V2W5N7 (Amm2)

The starting structure is that of WN (P-6m2), with 2/7 of the W replaced by V in one ordered arrangement.

How was it computed?
PBE: plane-wave DFT, gave the structure
PET-MAD-S 1.6: machine-learned potential, relaxed for itself

Computing times, on virtual CPUs of a shared Intel Xeon (Granite Rapids) server
Method | k-points | One run
PBE | 10×11×10 | 3.5 min on 4 CPUs
r2SCAN | 10×11×10 | 5.2 min on 2 CPUs
PET-MAD-S 1.6 | n/a | under 1 s on 1 CPU
One run is the wall time to compute the 14-atom cell from scratch, at fixed geometry with those k-points, plus any analysis of its bands, orbitals and charges, which differs between methods.

The density of states is a broadened average over interpolated bands, and can be 20% or more from the value at the Fermi level itself. The k-mesh alone can make changes of about 3% in the density of states, so its trend here is hardly resolved.

What does the calculation predict?
Property | PBE | PET-MAD-S 1.6
Formation energy (eV/atom) | −0.409 | −0.551
Volume per atom (Å³) | 9.89 | 9.75
Bulk modulus (GPa) | 357 | 332
Density of states within 0.4 eV of E_F (states/eV per atom) | 0.50 | n/a
Shear modulus (GPa) | 195 | 148

It has no band gap in PBE, and the states at the Fermi level are mainly W d and V d.

What is known of its stability?
At 0 K, PET-MAD-S 1.6 finds no imaginary vibration in a supercell of 56 atoms.

Where are the atoms?
The crystal is orthorhombic (Amm2). Its primitive cell in POSCAR format:
V2W5N7
1.0
-2.8522 0 0
0 0 -2.8221
1.4261 -17.1986 0
N V W
7 2 5
Direct
0.4757 0 0.9514
0.9029 0 0.8058
0.3336 0 0.6672
0.7622 0 0.5245
0.1894 0 0.3788
0.6202 0 0.2405
0.0487 0 0.0974
0.8561 0.5 0.7122
0.1428 0.5 0.2855
0.9999 0.5 0.9998
0.4272 0.5 0.8543
0.2872 0.5 0.5744
0.7136 0.5 0.4271
0.5739 0.5 0.1478